Relaxed structures: SiGe3

In SiGe3, a fraction x of the Si atoms was replaced by Pb. Every composition used one cell of 8 atoms with 2 of these sites, and the atoms and the lattice relaxed.

PbSiGe6 (I-4), relaxed in PBEsol (VASP):
{"group": "I-4", "cell": {"a": 5.788, "c": 11.576}, "sites": [["Ge", "2b", 0, 0, 0.5], ["Ge", "2d", 0, 0.5, 0.75], ["Ge", "8g", 0.2285, 0.7374, 0.8827], ["Pb", "2c", 0, 0.5, 0.25], ["Si", "2a", 0, 0, 0]]}
